Relaxed structures: UPb

In UPb, every U atom was replaced by Zr, La or Lu. Each began in the structure of UPb, and the atoms and the lattice relaxed within its symmetry.

UPb (I41/amd), spin-polarized, unstable to distortion according to a learned potential, relaxed in PBEsol (our DFT code):
{"group": "I4_1/amd", "origin": 2, "cell": {"a": 4.503, "c": 10.054}, "sites": [["Pb", "4b", 0, 0.25, 0.375], ["U", "4a", 0, 0.25, 0.875]]}

UPb (I41/amd), spin-polarized, unstable to distortion according to a learned potential, relaxed in LDA (our DFT code):
{"group": "I4_1/amd", "origin": 2, "cell": {"a": 4.463, "c": 9.923}, "sites": [["Pb", "4b", 0, 0.25, 0.375], ["U", "4a", 0, 0.25, 0.875]]}

UPb (I41/amd), spin-polarized, unstable to distortion according to a learned potential, relaxed in r2SCAN (VASP):
{"group": "I4_1/amd", "origin": 2, "cell": {"a": 4.563, "c": 10.344}, "sites": [["Pb", "4b", 0, 0.25, 0.375], ["U", "4a", 0, 0.25, 0.875]]}

ZrPb (I41/amd), relaxed in PBEsol (our DFT code):
{"group": "I4_1/amd", "origin": 2, "cell": {"a": 4.307, "c": 9.975}, "sites": [["Pb", "4b", 0, 0.25, 0.375], ["Zr", "4a", 0, 0.25, 0.875]]}

ZrPb (I41/amd), relaxed in LDA (our DFT code):
{"group": "I4_1/amd", "origin": 2, "cell": {"a": 4.268, "c": 9.898}, "sites": [["Pb", "4b", 0, 0.25, 0.375], ["Zr", "4a", 0, 0.25, 0.875]]}

ZrPb (I41/amd), relaxed in r2SCAN (VASP):
{"group": "I4_1/amd", "origin": 2, "cell": {"a": 4.345, "c": 10.102}, "sites": [["Pb", "4b", 0, 0.25, 0.375], ["Zr", "4a", 0, 0.25, 0.875]]}

LaPb (I41/amd), relaxed in PBEsol (our DFT code):
{"group": "I4_1/amd", "origin": 2, "cell": {"a": 4.706, "c": 11.036}, "sites": [["La", "4a", 0, 0.25, 0.875], ["Pb", "4b", 0, 0.25, 0.375]]}

LaPb (I41/amd), relaxed in LDA (our DFT code):
{"group": "I4_1/amd", "origin": 2, "cell": {"a": 4.664, "c": 10.89}, "sites": [["La", "4a", 0, 0.25, 0.875], ["Pb", "4b", 0, 0.25, 0.375]]}

LuPb (I41/amd), relaxed in PBEsol (our DFT code):
{"group": "I4_1/amd", "origin": 2, "cell": {"a": 4.389, "c": 10.688}, "sites": [["Lu", "4a", 0, 0.25, 0.875], ["Pb", "4b", 0, 0.25, 0.375]]}

LuPb (I41/amd), relaxed in LDA (our DFT code):
{"group": "I4_1/amd", "origin": 2, "cell": {"a": 4.334, "c": 10.55}, "sites": [["Lu", "4a", 0, 0.25, 0.875], ["Pb", "4b", 0, 0.25, 0.375]]}

LuPb (I41/amd), relaxed in r2SCAN (VASP):
{"group": "I4_1/amd", "origin": 2, "cell": {"a": 4.418, "c": 10.904}, "sites": [["Lu", "4a", 0, 0.25, 0.875], ["Pb", "4b", 0, 0.25, 0.375]]}

LuPb (I41/amd), held on the lattice of UPb, relaxed in PBEsol (our DFT code):
{"group": "I4_1/amd", "origin": 2, "cell": {"a": 4.503, "c": 10.054}, "sites": [["Lu", "4a", 0, 0.25, 0.875], ["Pb", "4b", 0, 0.25, 0.375]]}

LuPb (I41/amd), held on the lattice of UPb, relaxed in LDA (our DFT code):
{"group": "I4_1/amd", "origin": 2, "cell": {"a": 4.463, "c": 9.923}, "sites": [["Lu", "4a", 0, 0.25, 0.875], ["Pb", "4b", 0, 0.25, 0.375]]}

LuPb (I41/amd), held on the lattice of UPb, relaxed in r2SCAN (VASP):
{"group": "I4_1/amd", "origin": 2, "cell": {"a": 4.562, "c": 10.345}, "sites": [["Lu", "4a", 0, 0.25, 0.875], ["Pb", "4b", 0, 0.25, 0.375]]}
